Relaxed structures: Sn2PtSe6

In Sn2PtSe6, one Se atom in 18 was replaced by P, Br or Sb. All runs used one cell of 27 atoms, in which the atoms and the lattice relaxed.

Sn2PtSe6 (P-31m), relaxed in rVV10:
{"group": "P-31m", "cell": {"a": 6.717, "c": 5.943}, "sites": [["Pt", "1a", 0, 0, 0], ["Se", "6k", 0, 0.3093, 0.2554], ["Sn", "2c", "1/3", "2/3", 0]]}

P substituting for Se in Sn2PtSe6 (P-31m), 1 in 18, spin-polarized, relaxed in r2SCAN+rVV10:
27
Lattice="6.6216 0 6.0755 -3.1996 5.6892 5.9738 -3.1996 -5.6892 5.9738" pbc="T T T"
Se -2.189 -3.921 4.496
Se 1.069 -1.791 4.524
Se -1.942 0 4.505
Se 1.069 1.791 4.524
Se -2.189 3.921 4.496
P 4.644 0 4.778
Sn 0.056 -3.808 6.028
Sn -3.195 -1.895 5.972
Pt 0.08 0 5.999
Sn -3.195 1.895 5.972
Sn 0.056 3.808 6.028
Pt 6.587 0 6.07
Se -0.946 -1.76 7.482
Se 2.117 0 7.461
Se -0.946 1.76 7.482
Se 1.186 -1.73 10.518
Se -1.882 0 10.521
Se 1.186 1.73 10.518
Sn 0.153 -3.763 11.948
Sn 0.153 3.763 11.948
Pt 0.146 0 12.015
Se 2.397 -3.91 13.519
Se -0.874 -1.771 13.486
Se -4.341 0 13.494
Se 2.167 0 13.514
Se -0.874 1.771 13.486
Se 2.397 3.91 13.519

P substituting for Se in Sn2PtSe6 (P-31m), 1 in 18, spin-polarized, relaxed in rVV10 (doubtful):
27
Lattice="6.8382 0 5.83 -3.29 5.8494 5.7168 -3.29 -5.8494 5.7168" pbc="T T T"
Se -2.238 -4.035 4.222
Se -1.992 0 4.239
Se -2.238 4.035 4.222
Se 1.096 -1.834 4.266
Se 1.096 1.834 4.266
P 4.835 0 4.395
Sn 0.076 -3.912 5.805
Pt 0.078 0 5.762
Pt 6.792 0 5.801
Sn 0.076 3.912 5.805
Se 2.173 0 7.246
Se -0.977 -1.806 7.263
Se -0.977 1.806 7.263
Se 1.228 -1.773 9.999
Se -1.918 0 10.018
Se 1.228 1.773 9.999
Sn 0.202 -3.939 11.4
Sn 0.202 3.939 11.4
Sn 3.545 -1.957 11.544
Pt 0.168 0 11.524
Sn 3.545 1.957 11.544
Se 2.493 -4.039 13.027
Se -0.862 -1.832 13.005
Se -4.477 0 13.01
Se 2.248 0 13.031
Se -0.862 1.832 13.005
Se 2.493 4.039 13.027

Br substituting for Se in Sn2PtSe6 (P-31m), 1 in 18, relaxed in r2SCAN+rVV10:
27
Lattice="6.515 0 6.0601 -3.323 5.673 6.12 -3.323 -5.673 6.12" pbc="T T T"
Br 4.293 0 4.334
Se -2.295 -3.928 4.641
Se 0.974 -1.781 4.624
Se -2.062 0 4.622
Se 0.974 1.781 4.624
Se -2.295 3.928 4.641
Sn -0.057 -3.799 6.14
Sn -3.304 -1.892 6.111
Pt -0.023 0 6.103
Sn -3.304 1.892 6.111
Sn -0.057 3.799 6.14
Se 2.043 0 7.533
Se -1.044 -1.754 7.609
Se -1.044 1.754 7.609
Se 0.932 -1.756 10.687
Se -2.136 0 10.749
Se 0.932 1.756 10.687
Sn -0.119 -3.689 12.241
Pt -6.604 0 12.247
Pt -0.078 0 12.199
Sn -0.119 3.689 12.241
Se 2.156 -3.934 13.622
Se 2.156 3.934 13.622
Se -1.096 -1.732 13.728
Se 1.974 0 13.666
Se -1.096 1.732 13.728
Se -4.564 0 13.821

Br substituting for Se in Sn2PtSe6 (P-31m), 1 in 18, relaxed in rVV10:
27
Lattice="6.6883 0 5.8424 -3.4419 5.8383 5.933 -3.4419 -5.8383 5.933" pbc="T T T"
Br 4.418 0 4.108
Se -2.393 -4.061 4.427
Se 0.975 -1.817 4.392
Se -2.138 0 4.4
Se 0.975 1.817 4.392
Se -2.393 4.061 4.427
Sn -0.071 -3.905 5.93
Sn -3.424 -1.946 5.924
Pt -0.047 0 5.905
Sn -3.424 1.946 5.924
Sn -0.071 3.905 5.93
Se -1.093 -1.794 7.435
Se 2.065 0 7.38
Se -1.093 1.794 7.435
Se 0.918 -1.797 10.263
Se -2.228 0 10.319
Se 0.918 1.797 10.263
Pt -0.117 0 11.796
Sn -0.169 -3.796 11.867
Pt -6.84 0 11.876
Sn -0.169 3.796 11.867
Se 2.194 -4.058 13.256
Se 1.986 0 13.294
Se 2.194 4.058 13.256
Se -1.16 -1.767 13.356
Se -1.16 1.767 13.356
Se -4.771 0 13.454

Sb substituting for Se in Sn2PtSe6 (P-31m), 1 in 18, relaxed in r2SCAN+rVV10:
27
Lattice="6.5115 0 5.7941 -3.4115 5.7147 5.9525 -3.4115 -5.7147 5.9525" pbc="T T T"
Sb 4.425 0 3.989
Se 0.8 -1.812 4.436
Se 0.8 1.812 4.436
Se -2.334 -3.941 4.491
Se -2.191 0 4.473
Se -2.334 3.941 4.491
Pt -0.131 0 5.923
Sn -0.104 -3.816 6.003
Sn -0.104 3.816 6.003
Se 1.983 0 7.301
Se -1.138 -1.757 7.428
Se -1.138 1.757 7.428
Se 0.795 -1.7 10.31
Se 0.795 1.7 10.31
Se -2.298 0 10.443
Sn -0.233 -3.806 11.687
Sn -0.233 3.806 11.687
Sn 3.09 -1.91 11.752
Sn 3.09 1.91 11.752
Pt -0.199 0 11.851
Se 2.079 -3.992 13.146
Se 2.079 3.992 13.146
Se -1.168 -1.818 13.317
Se 1.88 0 13.268
Se -1.168 1.818 13.317
Se -4.607 0 13.562
Pt -0.289 0 17.631

Sb substituting for Se in Sn2PtSe6 (P-31m), 1 in 18, relaxed in rVV10:
27
Lattice="6.73 0 5.7112 -3.4784 5.8723 5.8139 -3.4784 -5.8723 5.8139" pbc="T T T"
Se -2.382 -4.063 4.333
Se 0.864 -1.852 4.298
Se -2.203 0 4.32
Se 0.864 1.852 4.298
Se -2.382 4.063 4.333
Pt -0.104 0 5.81
Sn -0.08 -3.92 5.864
Sn -0.08 3.92 5.864
Se 2.052 0 7.236
Se -1.142 -1.805 7.332
Se -1.142 1.805 7.332
Se 0.892 -1.746 10.043
Se 0.892 1.746 10.043
Se -2.283 0 10.148
Sn -0.17 -3.918 11.458
Sn 3.241 -1.964 11.534
Sn 3.241 1.964 11.534
Sn -0.17 3.918 11.458
Pt -0.141 0 11.597
Se 2.206 -4.109 12.959
Se 2.206 4.109 12.959
Se -1.148 -1.852 13.092
Se 1.974 0 13.063
Se -1.148 1.852 13.092
Se -4.675 0 13.319
Sb -2.373 0 15.488
Pt -0.215 0 17.278
